Na3TlCoO3 (Cc)

The starting structure is that of Na4CoO3 (Cc), with the Na on one of its sites replaced by Tl.

Method
VASP relaxed the atoms and the lattice in PBE+U, with PBE PAW potentials (O, Na_pv, Co, Tl_d), a 520 eV cutoff, Gaussian smearing of 0.05 eV, U = 3.32 eV on Co d and 5×5×3 k-points along the computed cell's own vectors. r2SCAN was run once at that geometry, with no U, from the same starting spins. The spins are collinear and spin–orbit coupling is left out, so no moment has an orbital part. An atom's moment is the part within a sphere round it, so the atoms' moments needn't add up to the cell's. In a test, such moments on V to Ni lay typically 0.2 to 0.4 μB from measured ordered moments. In a test, a search of spin orders like the one below ended with antiparallel spins for three in four known antiferromagnets, and with parallel ones for seven in eight ferromagnets.

Computing times, on virtual CPUs of a shared server
Method | k-points | Work | Runs | Total CPU time
PBE+U (VASP) | 5×5×3 | 1 cell of 16 atoms, relaxed | 5 | 2.1 h
r2SCAN (VASP) | 5×5×3 | 1 cell of 16 atoms, fixed geometry | 1 | 72 min
A total includes any relaxation, mostly from another method's geometry, and further runs for band edges, spin states, other properties or references, whose cells and meshes can differ.

The PBE+U formation energy is against the pure elements, each relaxed by the same method but with no U on Co. It includes the fitted corrections of Wang et al. (2021) that the Materials Project uses: −0.687 eV for each O and −1.638 eV for each Co. In a test on known compounds, such values lay typically 0.05 eV per atom from measured enthalpies, and over 0.18 in one case of ten. It doesn't show whether the crystal is stable against other compounds.

Structure
The crystal is monoclinic, Cc (No. 9), with a = 11.306 Å, b = 5.784 Å, c = 9.117 Å, β = 114.5°. These and the sites are of the conventional cell, and the computed one has 16 atoms.

Element | Site | Position | Spin moment in PBE+U (μB) | Spin moment in r2SCAN (μB)
O | 4a | 0.1814, 0.5180, 0.0612 | 0.10 | 0.12
O | 4a | 0.2984, 0.0163, 0.7025 | 0.09 | 0.12
O | 4a | 0.0051, 0.0230, 0.2686 | 0.15 | 0.20
Na | 4a | 0.0840, 0.1306, 0.5615 | 0.00 | 0.00
Na | 4a | 0.4922, 0.1509, 0.3764 | 0.00 | 0.00
Na | 4a | 0.1791, 0.2751, 0.2851 | 0.00 | 0.00
Co | 4a | 0.3473, 0.6711, 0.1872 | 2.58 | 2.53
Tl | 4a | 0.3100, 0.2269, 0.0026 | 0.00 | −0.01

Results
Net spin moment of the 16-atom cell: PBE+U gives 6.00 μB, r2SCAN gives 6.00 μB
Formation energy: PBE+U gives −1.298 eV/atom
Volume: PBE+U gives 16.96 Å³ per atom

In PBE+U the state given has parallel spins, and a gap at the computed k-points. Its spins started with sizes of 4 μB on Co. The crystal was first relaxed from a start with parallel spins, and one other pattern of signs was then tried at that geometry. The first state is the one given. The other had antiparallel spins that cancel, and lay within 1 meV per atom of Co of it, above or below. So small a difference leaves the true order open. The relaxation kept the symmetry of the atoms and their starting spins. Any distortions of under 0.02 Å were then averaged out.